Computed properties of HfTiTa2O8 (C222)

This crystal was derived from HfZrO4 (I-4m2; itself made from ZrO2 by substitution) by replacing 50% of the Hf by Ti in an ordered pattern, then replacing Zr by Ta.

The geometry is from PBEsol (420 eV cutoff) under symmetry constraints. Single-point runs followed with r2SCAN. Values from the machine-learned potential MACE-MPA-0 follow a separate relaxation.

Computing times, on virtual CPUs of a shared Intel Xeon (Granite Rapids) server
Method | k-points | One run
PBEsol | 7×7×6 | 2.6 min on 4 CPUs
r2SCAN | 7×7×6 | 4.5 min on 2 CPUs
HSE06 | 4×4×4 | 3.4 min on 6 CPUs
MACE-MPA-0 | n/a | under 1 s on 1 CPU
One run is the wall time to compute the 12-atom cell from scratch, at fixed geometry with those k-points, plus any analysis of its bands, orbitals and charges, which differs between methods.

A machine-learned potential finds that this structure, once disturbed, distorts and gains at least 5 meV per atom. The density of states is a broadened average over interpolated bands, and can be 20% or more from the value at the Fermi level itself. The orbitals' densities at the program's own Fermi level add up to more than the PBEsol density of states. Two such values in three are over 10% too low, and some by half. Bulk HfTiTa2O8 was computed with parallel spins. At its relaxed geometry under PBEsol, the lower of two antiparallel starts ends within 15 meV per magnetic atom, so the true order is left open.

Property | PBEsol | MACE-MPA-0 | r2SCAN
Formation energy (eV/atom) | −2.957 | n/a | n/a
Spin moment per atom (μB) | 0.11 | n/a | 0.11
Volume per atom (Å³) | 12.90 | 13.07 | n/a
Density of states within 0.4 eV of E_F (states/eV per atom) | 0.43 | n/a | 0.27

It has no band gap in PBEsol, and the states at the Fermi level are mainly Ti d and Ta d.

At 0 K, MACE-MPA-0 finds it unstable against strain.

The crystal is orthorhombic (C222). Its primitive cell in POSCAR format:
HfTiTa2O8
1.0
1.9731 1.9731 -4.9588
1.9731 1.9731 4.9588
3.9552 -3.9552 0
O Ta Ti Hf
8 2 1 1
Direct
0.7149 0.2851 0.5
0.2124 0.7876 0
0.7876 0.2124 0
0.2851 0.7149 0.5
0.2969 0.2003 0.2481
0.7997 0.7031 0.7519
0.7031 0.7997 0.2481
0.2003 0.2969 0.7519
0.5 0 0.2445
0 0.5 0.7555
0 0 0
0.5 0.5 0.5